Relaxed structures: CsCu2Cl2I

One point defect at a time was put into CsCu2Cl2I: Cl interstitial; I interstitial. The perfect cell has 24 atoms. Its lattice was held, and the atoms relaxed.

CsCu2Cl2I (P21/m), relaxed in r2SCAN:
{"group": "P2_1/m", "cell": {"a": 7.645, "b": 5.545, "c": 8.798, "beta": 110.96}, "sites": [["Cl", "2e", 0.1229, 0.75, 0.7458], ["Cl", "2e", 0.3657, 0.25, 0.6291], ["Cs", "2e", 0.1705, 0.75, 0.3658], ["Cu", "4f", 0.3867, 0.0038, 0.8536], ["I", "2e", 0.3011, 0.25, 0.0786]]}

CsCu2Cl2I (P21/m), relaxed in PBEsol:
{"group": "P2_1/m", "cell": {"a": 7.555, "b": 5.395, "c": 8.722, "beta": 110.68}, "sites": [["Cl", "2e", 0.1192, 0.75, 0.744], ["Cl", "2e", 0.3692, 0.25, 0.6291], ["Cs", "2e", 0.173, 0.75, 0.3685], ["Cu", "4f", 0.3867, 0.0011, 0.8527], ["I", "2e", 0.2976, 0.25, 0.0768]]}

A neutral Cl interstitial in CsCu2Cl2I (P21/m), 24-atom cell, spin-polarized, relaxed in r2SCAN:
25
Lattice="-7.6446 5.5452 0.0087 -7.6446 -5.5452 0.0087 4.5063 0 8.21" pbc="T T T"
Cl -6.983 4.438 0.071
I -5.257 -3.887 0.577
I -5.427 1.353 0.661
Cu -11.123 -2.469 1.145
Cu -3.308 -0.117 1.206
Cu -10.922 0.098 1.405
Cu -3.154 -2.73 1.534
Cl -1.821 1.536 1.935
Cl -9.184 1.354 2.25
Cs -7.207 -1.397 2.626
Cl -11.725 -1.275 3.092
Cl -3.775 -1.331 3.222
Cs -0.001 -1.228 3.198
Cl -6.794 1.519 4.923
Cl 1.171 1.192 5.21
Cs -3.344 1.579 5.164
Cl -8.548 -1.577 5.547
Cs -10.696 1.14 5.454
Cl -1.649 -1.267 6.22
Cu -7.552 2.795 6.562
Cu -7.264 -2.998 6.888
Cu 0.201 -0.054 6.975
I -5.3 -1.157 7.504
I -5.431 3.951 7.529
Cu -7.969 -0.796 7.792

A neutral Cl interstitial in CsCu2Cl2I (P21/m), 24-atom cell, spin-polarized, relaxed in PBEsol (doubtful):
25
Lattice="-7.5546 5.3949 -0.0052 -7.5546 -5.3949 -0.0052 4.4681 0 8.1633" pbc="T T T"
Cl -6.969 4.401 0.015
I -5.178 -3.766 0.509
I -5.414 1.329 0.617
Cu -11.004 -2.427 1.134
Cu -3.314 -0.098 1.204
Cu -10.774 0.105 1.374
Cu -3.122 -2.681 1.581
Cl -1.809 1.493 1.953
Cl -9.04 1.299 2.257
Cs -7.103 -1.387 2.618
Cl -11.626 -1.224 3.043
Cs -0.002 -1.178 3.149
Cl -3.769 -1.286 3.22
Cl -6.666 1.498 4.833
Cs -3.303 1.566 5.114
Cl 1.222 1.113 5.185
Cs -10.539 1.101 5.373
Cl -8.403 -1.531 5.514
Cl -1.642 -1.22 6.122
Cu -7.451 2.737 6.465
Cu -7.093 -2.934 6.83
Cu 0.209 -0.081 6.93
I -5.193 -1.132 7.463
I -5.347 3.798 7.528
Cu -7.87 -0.784 7.74

A neutral I interstitial in CsCu2Cl2I (P21/m), 24-atom cell, spin-polarized, relaxed in r2SCAN:
25
Lattice="-7.6446 5.5452 0.0087 -7.6446 -5.5452 0.0087 4.5063 0 8.21" pbc="T T T"
I -5.531 3.709 0.067
Cu -10.746 0.589 0.417
I -6.056 0.342 0.71
I -5.437 -3.79 0.983
Cu -3.205 -2.422 1.2
Cu -3.559 0.408 1.222
Cu -3.688 2.904 1.658
Cl -1.815 1.645 2.037
Cl -9.382 1.365 2.062
Cl -3.564 -1.098 3.088
Cs -7.637 4.19 3.055
Cs -7.28 -1.573 3.337
Cl -4.298 3.969 3.517
Cs -3.859 -3.904 4.797
Cl -6.48 1.308 5.276
Cl -9.393 -0.58 5.435
Cl 0.502 1.29 5.438
Cs -3.013 1.501 5.471
Cl -1.275 -1.822 6.012
Cu -7.657 -0.047 6.734
Cu -7.198 2.5 7.1
Cu 0.181 -0.387 7.169
I -4.961 -1.328 7.48
Cu 0.909 2.141 7.51
I -5.036 4.276 7.526

A neutral I interstitial in CsCu2Cl2I (P21/m), 24-atom cell, spin-polarized, relaxed in PBEsol:
25
Lattice="-7.5546 5.3949 -0.0052 -7.5546 -5.3949 -0.0052 4.4681 0 8.1633" pbc="T T T"
I -5.484 3.57 0.052
Cu -10.652 0.547 0.451
I -5.987 0.318 0.677
I -5.394 -3.672 0.952
Cu -3.164 -2.332 1.218
Cu -3.477 0.354 1.16
Cu -3.561 2.856 1.593
Cl -1.745 1.557 2.033
Cl -9.262 1.338 2.052
Cs -7.517 4.054 3.034
Cl -3.56 -1.043 3.079
Cs -7.256 -1.484 3.301
Cl -4.208 3.874 3.448
Cs -3.838 -3.787 4.731
Cl -6.364 1.237 5.25
Cl -9.337 -0.577 5.429
Cl 0.495 1.266 5.36
Cs -2.969 1.456 5.431
Cl -1.266 -1.797 5.953
Cu -7.614 -0.002 6.713
Cu -7.054 2.47 7.04
Cu 0.176 -0.364 7.063
Cu 0.949 2.086 7.412
I -4.851 -1.33 7.519
I -4.953 4.179 7.469
